Relaxed structures: TiVO4

A uniaxial stress strained a sheet of TiVO4 in its plane, at right angles to a shortest lattice vector. Positive strain is tensile. The atoms and the rest of the lattice relaxed, so that the only stress is the imposed one.

A sheet of TiVO4, -1.5% uniaxial strain in its plane, at right angles to a shortest lattice vector, spin-polarized, relaxed in PBEsol (VASP):
6
Lattice="4.9989 0 0 0 2.9216 0 0 0 15.4039" pbc="T T F"
O 3.346 0 6.723
O 0.805 1.461 6.731
V 0 0 7.702
Ti 2.499 1.461 7.702
O 1.653 0 8.681
O 4.194 1.461 8.673

A sheet of TiVO4, -0.75% uniaxial strain in its plane, at right angles to a shortest lattice vector, spin-polarized, relaxed in PBEsol (VASP):
6
Lattice="5.0369 0 0 0 2.9154 0 0 0 15.4039" pbc="T T F"
O 3.372 0 6.727
O 0.812 1.458 6.735
V 0 0 7.702
Ti 2.518 1.458 7.702
O 1.665 0 8.677
O 4.225 1.458 8.669

A sheet of TiVO4, +0.75% uniaxial strain in its plane, at right angles to a shortest lattice vector, spin-polarized, relaxed in PBEsol (VASP):
6
Lattice="5.1131 0 0 0 2.9052 0 0 0 15.4039" pbc="T T F"
O 3.424 0 6.735
O 0.826 1.453 6.743
V 0 0 7.702
Ti 2.557 1.453 7.702
O 1.689 0 8.668
O 4.287 1.453 8.661

A sheet of TiVO4, +1.5% uniaxial strain in its plane, at right angles to a shortest lattice vector, spin-polarized, relaxed in PBEsol (VASP):
6
Lattice="5.1511 0 0 0 2.9005 0 0 0 15.4039" pbc="T T F"
O 3.449 0 6.739
O 0.832 1.45 6.747
V 0 0 7.702
Ti 2.576 1.45 7.702
O 1.702 0 8.665
O 4.319 1.45 8.657

A sheet of TiVO4, +1.5% uniaxial strain in its plane, at right angles to a shortest lattice vector, other dimensions held, spin-polarized, relaxed in PBEsol (VASP):
6
Lattice="5.1511 0 0 0 2.9099 0 0 0 15.4039" pbc="T T F"
O 3.449 0 6.742
O 0.832 1.455 6.749
V 0 0 7.702
Ti 2.576 1.455 7.702
O 1.702 0 8.662
O 4.319 1.455 8.655
